CdCo6Ge6 (P6/mmm)

This crystal was modelled from MgCo6Ge6 (P6/mmm) by replacing Mg by Cd.

Our DFT code relaxed the cell in PBE, with our DFT code's soft PAW datasets, plane waves to 420 eV, Gaussian smearing of 0.1 eV. That geometry also served for rSCAN (VASP). A copy was also relaxed with the machine-learned potential MACE-MPA-0 and PBEsol (VASP).

Computing times, on virtual CPUs of a shared Intel Xeon (Granite Rapids) server
Method | k-points | One run
PBE (our DFT code) | 8×8×4 | 73 s on 1 CPU
PBEsol (VASP) | 8×8×4 | not given
rSCAN (VASP) | 8×8×4 | not given
MACE-MPA-0 | n/a | under 1 s on 1 CPU
One run is the wall time to compute the 13-atom cell from scratch, at fixed geometry with those k-points, plus any analysis of its bands, orbitals and charges, which differs between methods.

A machine-learned potential finds that this structure, once disturbed, distorts and gains at least 15 meV per atom. The density of states is a broadened average over interpolated bands, and can be 20% or more from the value at the Fermi level itself. The properties listed below are for a state with no moment on Co.

The crystal is hexagonal (P6/mmm). Its primitive cell in POSCAR format:
CdCo6Ge6
1.0
2.5508 0 4.4181
-5.1016 0 0
0 -7.7528 0
Cd Co Ge
1 6 6
Direct
0 0 0
0.5 0 0.748
0 0.5 0.748
0.5 0.5 0.748
0 0.5 0.252
0.5 0 0.252
0.5 0.5 0.252
0.6667 0.3333 0.5
0.3333 0.6667 0.5
0.6667 0.3333 0
0 0 0.3379
0 0 0.6621
0.3333 0.6667 0

Formation energy (eV/atom): PBE gives −0.106, MACE-MPA-0 gives −0.101, PBEsol gives −0.198
Volume per atom (Å³): PBE gives 13.44, MACE-MPA-0 gives 13.43, PBEsol gives 12.93
Bulk modulus (GPa): PBE gives 156, MACE-MPA-0 gives 158
Density of states within 0.4 eV of E_F (states/eV per atom): PBE gives 0.63, rSCAN gives 0.51, PBEsol gives 0.59
Shear modulus (GPa): PBE gives 65, MACE-MPA-0 gives 58
Debye temperature from elasticity (K): PBE gives 387, MACE-MPA-0 gives 367

It has no band gap in PBE, and the states at the Fermi level are mainly Co d.

At 0 K, PBE finds it unstable, with imaginary vibration at the zone centre (down to 108i cm⁻¹).